Relaxed structures: W2Nb2Se7Te

Biaxial strain was applied to W2Nb2Se7Te in the (001) plane. Positive strain is tensile. Indices refer to the conventional cell of the ordered crystal (Pm). The atoms and the rest of the lattice relaxed, so that the only stress is the imposed one.

W2Nb2Se7Te (Pm), -3% biaxial strain in the (001) plane, relaxed in r2SCAN+D3(BJ) (VASP) (doubtful: the cell's symmetry or starting geometry may have kept it from a lower structure):
{"group": "Pm", "cell": {"a": 5.727, "b": 3.306, "c": 13.212, "beta": 90.09}, "sites": [["Nb", "1a", 0.3238, 0, 0.7462], ["Nb", "1b", 0.1619, 0.5, 0.2576], ["Se", "1a", 0.3343, 0, 0.1295], ["Se", "1a", 0.3372, 0, 0.3848], ["Se", "1a", 0.6705, 0, 0.8706], ["Se", "1a", 0.6706, 0, 0.6219], ["Se", "1b", 0.1644, 0.5, 0.6155], ["Se", "1b", 0.1664, 0.5, 0.8775], ["Se", "1b", 0.8276, 0.5, 0.3837], ["Te", "1b", 0.8289, 0.5, 0.1095], ["W", "1a", 0.6686, 0, 0.2566], ["W", "1b", 0.8459, 0.5, 0.7465]]}

W2Nb2Se7Te (Pm), -3% biaxial strain in the (001) plane, relaxed in PBE+D3(BJ) (VASP):
{"group": "Pm", "cell": {"a": 5.677, "b": 3.277, "c": 12.909, "beta": 90.03}, "sites": [["Nb", "1a", 0.3252, 0, 0.7469], ["Nb", "1b", 0.1643, 0.5, 0.2566], ["Se", "1a", 0.3349, 0, 0.1233], ["Se", "1a", 0.337, 0, 0.3894], ["Se", "1a", 0.6688, 0, 0.8763], ["Se", "1a", 0.67, 0, 0.6177], ["Se", "1b", 0.1644, 0.5, 0.6119], ["Se", "1b", 0.166, 0.5, 0.8828], ["Se", "1b", 0.8287, 0.5, 0.3877], ["Te", "1b", 0.8302, 0.5, 0.1036], ["W", "1a", 0.6673, 0, 0.2565], ["W", "1b", 0.8433, 0.5, 0.7473]]}

W2Nb2Se7Te (Pm), -1.5% biaxial strain in the (001) plane, relaxed in r2SCAN+D3(BJ) (VASP):
{"group": "Pm", "cell": {"a": 5.815, "b": 3.357, "c": 13.117, "beta": 90.17}, "sites": [["Nb", "1a", 0.3233, 0, 0.747], ["Nb", "1b", 0.1826, 0.5, 0.2563], ["Se", "1a", 0.3339, 0, 0.1245], ["Se", "1a", 0.335, 0, 0.3879], ["Se", "1a", 0.6703, 0, 0.6229], ["Se", "1a", 0.671, 0, 0.8711], ["Se", "1b", 0.163, 0.5, 0.6169], ["Se", "1b", 0.1658, 0.5, 0.8777], ["Se", "1b", 0.8312, 0.5, 0.3777], ["Te", "1b", 0.8293, 0.5, 0.1144], ["W", "1a", 0.6493, 0, 0.2563], ["W", "1b", 0.8453, 0.5, 0.7473]]}

W2Nb2Se7Te (Pm), -1.5% biaxial strain in the (001) plane, relaxed in PBE+D3(BJ) (VASP):
{"group": "Pm", "cell": {"a": 5.765, "b": 3.327, "c": 12.814, "beta": 90.16}, "sites": [["Nb", "1a", 0.3251, 0, 0.7476], ["Nb", "1b", 0.1781, 0.5, 0.2557], ["Se", "1a", 0.3336, 0, 0.1199], ["Se", "1a", 0.335, 0, 0.3913], ["Se", "1a", 0.6702, 0, 0.6186], ["Se", "1a", 0.6705, 0, 0.8764], ["Se", "1b", 0.1636, 0.5, 0.613], ["Se", "1b", 0.1665, 0.5, 0.8828], ["Se", "1b", 0.8308, 0.5, 0.3829], ["Te", "1b", 0.8291, 0.5, 0.108], ["W", "1a", 0.6535, 0, 0.256], ["W", "1b", 0.844, 0.5, 0.7479]]}

W2Nb2Se7Te (Pm), +1.5% biaxial strain in the (001) plane, relaxed in r2SCAN+D3(BJ) (VASP):
{"group": "Pm", "cell": {"a": 5.992, "b": 3.459, "c": 12.968, "beta": 90.11}, "sites": [["Nb", "1a", 0.3256, 0, 0.7473], ["Nb", "1b", 0.1843, 0.5, 0.2567], ["Se", "1a", 0.3355, 0, 0.1257], ["Se", "1a", 0.336, 0, 0.3866], ["Se", "1a", 0.672, 0, 0.8704], ["Se", "1a", 0.672, 0, 0.6235], ["Se", "1b", 0.1616, 0.5, 0.6193], ["Se", "1b", 0.1635, 0.5, 0.8752], ["Se", "1b", 0.8307, 0.5, 0.3758], ["Te", "1b", 0.8289, 0.5, 0.1157], ["W", "1a", 0.6488, 0, 0.2564], ["W", "1b", 0.841, 0.5, 0.7474]]}

W2Nb2Se7Te (Pm), +1.5% biaxial strain in the (001) plane, relaxed in PBE+D3(BJ) (VASP):
{"group": "Pm", "cell": {"a": 5.941, "b": 3.429, "c": 12.637, "beta": 90.17}, "sites": [["Nb", "1a", 0.3268, 0, 0.7483], ["Nb", "1b", 0.1825, 0.5, 0.2557], ["Se", "1a", 0.3346, 0, 0.1199], ["Se", "1a", 0.3355, 0, 0.3906], ["Se", "1a", 0.6713, 0, 0.6193], ["Se", "1a", 0.6718, 0, 0.8759], ["Se", "1b", 0.1622, 0.5, 0.6152], ["Se", "1b", 0.1645, 0.5, 0.8809], ["Se", "1b", 0.8312, 0.5, 0.3802], ["Te", "1b", 0.8289, 0.5, 0.1098], ["W", "1a", 0.6498, 0, 0.2559], ["W", "1b", 0.8409, 0.5, 0.7482]]}

W2Nb2Se7Te (Pm), +3% biaxial strain in the (001) plane, relaxed in r2SCAN+D3(BJ) (VASP):
{"group": "Pm", "cell": {"a": 6.081, "b": 3.511, "c": 12.898, "beta": 90.09}, "sites": [["Nb", "1a", 0.3269, 0, 0.7473], ["Nb", "1b", 0.1848, 0.5, 0.2567], ["Se", "1a", 0.3362, 0, 0.1264], ["Se", "1a", 0.3363, 0, 0.386], ["Se", "1a", 0.6727, 0, 0.8701], ["Se", "1a", 0.673, 0, 0.6238], ["Se", "1b", 0.1609, 0.5, 0.6205], ["Se", "1b", 0.1625, 0.5, 0.874], ["Se", "1b", 0.8302, 0.5, 0.375], ["Te", "1b", 0.8285, 0.5, 0.1163], ["W", "1a", 0.6487, 0, 0.2565], ["W", "1b", 0.8392, 0.5, 0.7474]]}

W2Nb2Se7Te (Pm), +3% biaxial strain in the (001) plane, relaxed in PBE+D3(BJ) (VASP):
{"group": "Pm", "cell": {"a": 6.029, "b": 3.479, "c": 12.555, "beta": 90.15}, "sites": [["Nb", "1a", 0.3279, 0, 0.7482], ["Nb", "1b", 0.1832, 0.5, 0.2557], ["Se", "1a", 0.3353, 0, 0.1205], ["Se", "1a", 0.336, 0, 0.3901], ["Se", "1a", 0.6722, 0, 0.6196], ["Se", "1a", 0.6725, 0, 0.8757], ["Se", "1b", 0.1614, 0.5, 0.6164], ["Se", "1b", 0.1634, 0.5, 0.8798], ["Se", "1b", 0.8307, 0.5, 0.3793], ["Te", "1b", 0.8287, 0.5, 0.1105], ["W", "1a", 0.6496, 0, 0.2559], ["W", "1b", 0.8392, 0.5, 0.7482]]}

W2Nb2Se7Te (Pm), +3% biaxial strain in the (001) plane, other dimensions held, relaxed in r2SCAN+D3(BJ) (VASP):
{"group": "Pm", "cell": {"a": 6.081, "b": 3.511, "c": 13.042, "beta": 90.14}, "sites": [["Nb", "1a", 0.3264, 0, 0.7471], ["Nb", "1b", 0.185, 0.5, 0.2569], ["Se", "1a", 0.3362, 0, 0.1279], ["Se", "1a", 0.337, 0, 0.3849], ["Se", "1a", 0.6723, 0, 0.6249], ["Se", "1a", 0.6726, 0, 0.8687], ["Se", "1b", 0.1605, 0.5, 0.6216], ["Se", "1b", 0.1625, 0.5, 0.8727], ["Se", "1b", 0.8307, 0.5, 0.3739], ["Te", "1b", 0.8287, 0.5, 0.1177], ["W", "1a", 0.6492, 0, 0.2566], ["W", "1b", 0.8391, 0.5, 0.7472]]}

W2Nb2Se7Te (Pm), +3% biaxial strain in the (001) plane, other dimensions held, relaxed in PBE+D3(BJ) (VASP):
{"group": "Pm", "cell": {"a": 6.029, "b": 3.479, "c": 12.714, "beta": 90.2}, "sites": [["Nb", "1a", 0.3272, 0, 0.7482], ["Nb", "1b", 0.1835, 0.5, 0.2558], ["Se", "1a", 0.3353, 0, 0.1221], ["Se", "1a", 0.3365, 0, 0.3887], ["Se", "1a", 0.6715, 0, 0.621], ["Se", "1a", 0.6723, 0, 0.8742], ["Se", "1b", 0.161, 0.5, 0.6176], ["Se", "1b", 0.1634, 0.5, 0.8785], ["Se", "1b", 0.8313, 0.5, 0.378], ["Te", "1b", 0.8288, 0.5, 0.1119], ["W", "1a", 0.6498, 0, 0.2559], ["W", "1b", 0.8393, 0.5, 0.7482]]}
